Relaxed structures: LaCu4In

Biaxial strain was applied to LaCu4In in the (001) plane. Positive strain is tensile. The atoms and the rest of the lattice relaxed, so that the only stress is the imposed one.

LaCu4In (F-43m), relaxed in vdW-DF3-opt1 (Quantum ESPRESSO):
{"group": "F-43m", "cell": {"a": 7.308}, "sites": [["Cu", "16e", 0.1236, 0.1236, 0.3764], ["In", "4d", 0.25, 0.25, 0.75], ["La", "4a", 0, 0, 0]]}

LaCu4In (F-43m), relaxed in WC (GPAW):
{"group": "F-43m", "cell": {"a": 7.322}, "sites": [["Cu", "16e", 0.1236, 0.1236, 0.6236], ["In", "4c", 0.25, 0.25, 0.25], ["La", "4a", 0, 0, 0]]}

LaCu4In (F-43m), relaxed in r2SCAN+D3(BJ) (our DFT code):
{"group": "F-43m", "cell": {"a": 7.305}, "sites": [["Cu", "16e", 0.1234, 0.1234, 0.3766], ["In", "4d", 0.25, 0.25, 0.75], ["La", "4a", 0, 0, 0]]}

LaCu4In (F-43m), -2% biaxial strain in the (001) plane, relaxed in r2SCAN (our DFT code):
{"group": "I-4m2", "cell": {"a": 5.102, "c": 7.543}, "sites": [["Cu", "8i", 0, 0.244, 0.3733], ["In", "2d", 0, 0.5, 0.75], ["La", "2a", 0, 0, 0]]}

LaCu4In (F-43m), -2% biaxial strain in the (001) plane, relaxed in PBEsol (our DFT code):
{"group": "I-4m2", "cell": {"a": 5.056, "c": 7.475}, "sites": [["Cu", "8i", 0, 0.2446, 0.3734], ["In", "2d", 0, 0.5, 0.75], ["La", "2a", 0, 0, 0]]}

LaCu4In (F-43m), -2% biaxial strain in the (001) plane, relaxed in r2SCAN+D3(BJ) (our DFT code):
{"group": "I-4m2", "cell": {"a": 5.062, "c": 7.481}, "sites": [["Cu", "8i", 0, 0.2442, 0.3735], ["In", "2d", 0, 0.5, 0.75], ["La", "2a", 0, 0, 0]]}

LaCu4In (F-43m), -2% biaxial strain in the (001) plane, relaxed in HSE06 (our DFT code):
{"group": "I-4m2", "cell": {"a": 5.148, "c": 7.604}, "sites": [["Cu", "8i", 0, 0.2441, 0.3731], ["In", "2d", 0, 0.5, 0.75], ["La", "2a", 0, 0, 0]]}

LaCu4In (F-43m), -1% biaxial strain in the (001) plane, relaxed in r2SCAN (our DFT code):
{"group": "I-4m2", "cell": {"a": 5.154, "c": 7.447}, "sites": [["Cu", "8i", 0, 0.2453, 0.375], ["In", "2d", 0, 0.5, 0.75], ["La", "2a", 0, 0, 0]]}

LaCu4In (F-43m), -1% biaxial strain in the (001) plane, relaxed in PBEsol (our DFT code):
{"group": "I-4m2", "cell": {"a": 5.108, "c": 7.386}, "sites": [["Cu", "8i", 0, 0.2457, 0.3748], ["In", "2d", 0, 0.5, 0.75], ["La", "2a", 0, 0, 0]]}

LaCu4In (F-43m), -1% biaxial strain in the (001) plane, relaxed in r2SCAN+D3(BJ) (our DFT code):
{"group": "I-4m2", "cell": {"a": 5.114, "c": 7.388}, "sites": [["Cu", "8i", 0, 0.2455, 0.375], ["In", "2d", 0, 0.5, 0.75], ["La", "2a", 0, 0, 0]]}

LaCu4In (F-43m), -1% biaxial strain in the (001) plane, relaxed in HSE06 (our DFT code):
{"group": "I-4m2", "cell": {"a": 5.2, "c": 7.511}, "sites": [["Cu", "8i", 0, 0.2454, 0.3748], ["In", "2d", 0, 0.5, 0.75], ["La", "2a", 0, 0, 0]]}

LaCu4In (F-43m), +1% biaxial strain in the (001) plane, relaxed in r2SCAN (our DFT code):
{"group": "I-4m2", "cell": {"a": 5.258, "c": 7.28}, "sites": [["Cu", "8i", 0, 0.2486, 0.6216], ["In", "2c", 0, 0.5, 0.25], ["La", "2a", 0, 0, 0]]}

LaCu4In (F-43m), +1% biaxial strain in the (001) plane, relaxed in PBEsol (our DFT code):
{"group": "I-4m2", "cell": {"a": 5.211, "c": 7.215}, "sites": [["Cu", "8i", 0, 0.2488, 0.378], ["In", "2d", 0, 0.5, 0.75], ["La", "2a", 0, 0, 0]]}

LaCu4In (F-43m), +1% biaxial strain in the (001) plane, relaxed in r2SCAN+D3(BJ) (our DFT code):
{"group": "I-4m2", "cell": {"a": 5.217, "c": 7.226}, "sites": [["Cu", "8i", 0, 0.2486, 0.3782], ["In", "2d", 0, 0.5, 0.75], ["La", "2a", 0, 0, 0]]}

LaCu4In (F-43m), +1% biaxial strain in the (001) plane, relaxed in HSE06 (our DFT code):
{"group": "I-4m2", "cell": {"a": 5.305, "c": 7.351}, "sites": [["Cu", "8i", 0, 0.2489, 0.3783], ["In", "2d", 0, 0.5, 0.75], ["La", "2a", 0, 0, 0]]}

LaCu4In (F-43m), +2% biaxial strain in the (001) plane, relaxed in r2SCAN (our DFT code):
{"group": "I-4m2", "cell": {"a": 5.31, "c": 7.198}, "sites": [["Cu", "8i", 0, 0.2508, 0.3803], ["In", "2d", 0, 0.5, 0.75], ["La", "2a", 0, 0, 0]]}

LaCu4In (F-43m), +2% biaxial strain in the (001) plane, relaxed in PBEsol (our DFT code):
{"group": "I-4m2", "cell": {"a": 5.263, "c": 7.129}, "sites": [["Cu", "8i", 0, 0.251, 0.3799], ["In", "2d", 0, 0.5, 0.75], ["La", "2a", 0, 0, 0]]}

LaCu4In (F-43m), +2% biaxial strain in the (001) plane, relaxed in vdW-DF3-opt1 (Quantum ESPRESSO):
{"group": "I-4m2", "cell": {"a": 5.271, "c": 7.135}, "sites": [["Cu", "8i", 0, 0.2512, 0.6199], ["In", "2c", 0, 0.5, 0.25], ["La", "2a", 0, 0, 0]]}

LaCu4In (F-43m), +2% biaxial strain in the (001) plane, relaxed in r2SCAN+D3(BJ) (our DFT code):
{"group": "I-4m2", "cell": {"a": 5.269, "c": 7.142}, "sites": [["Cu", "8i", 0, 0.2507, 0.3801], ["In", "2d", 0, 0.5, 0.75], ["La", "2a", 0, 0, 0]]}

LaCu4In (F-43m), +2% biaxial strain in the (001) plane, relaxed in HSE06 (our DFT code):
{"group": "I-4m2", "cell": {"a": 5.358, "c": 7.275}, "sites": [["Cu", "8i", 0, 0.251, 0.3802], ["In", "2d", 0, 0.5, 0.75], ["La", "2a", 0, 0, 0]]}

LaCu4In (F-43m), +2% biaxial strain in the (001) plane, other dimensions held, relaxed in r2SCAN (our DFT code):
{"group": "I-4m2", "cell": {"a": 5.31, "c": 7.362}, "sites": [["Cu", "8i", 0, 0.2485, 0.3785], ["In", "2d", 0, 0.5, 0.75], ["La", "2a", 0, 0, 0]]}

LaCu4In (F-43m), +2% biaxial strain in the (001) plane, other dimensions held, relaxed in PBEsol (our DFT code):
{"group": "I-4m2", "cell": {"a": 5.263, "c": 7.296}, "sites": [["Cu", "8i", 0, 0.2488, 0.3781], ["In", "2d", 0, 0.5, 0.75], ["La", "2a", 0, 0, 0]]}

LaCu4In (F-43m), +2% biaxial strain in the (001) plane, other dimensions held, relaxed in r2SCAN+D3(BJ) (our DFT code):
{"group": "I-4m2", "cell": {"a": 5.269, "c": 7.305}, "sites": [["Cu", "8i", 0, 0.2485, 0.3783], ["In", "2d", 0, 0.5, 0.75], ["La", "2a", 0, 0, 0]]}

LaCu4In (F-43m), +2% biaxial strain in the (001) plane, other dimensions held, relaxed in HSE06 (our DFT code):
{"group": "I-4m2", "cell": {"a": 5.358, "c": 7.429}, "sites": [["Cu", "8i", 0, 0.2489, 0.3784], ["In", "2d", 0, 0.5, 0.75], ["La", "2a", 0, 0, 0]]}
